Relaxed structures: W2Mo

In W2Mo, every Mo atom was replaced by Ni or Ta. Each began in the structure of W2Mo, and the atoms and the lattice relaxed within its symmetry.

W2Ni (I4/mmm), held on the lattice of W2Mo, relaxed in PBEsol (VASP):
{"group": "I4/mmm", "cell": {"a": 3.147, "c": 9.454}, "sites": [["Ni", "2a", 0, 0, 0], ["W", "4e", 0, 0, 0.3304]]}
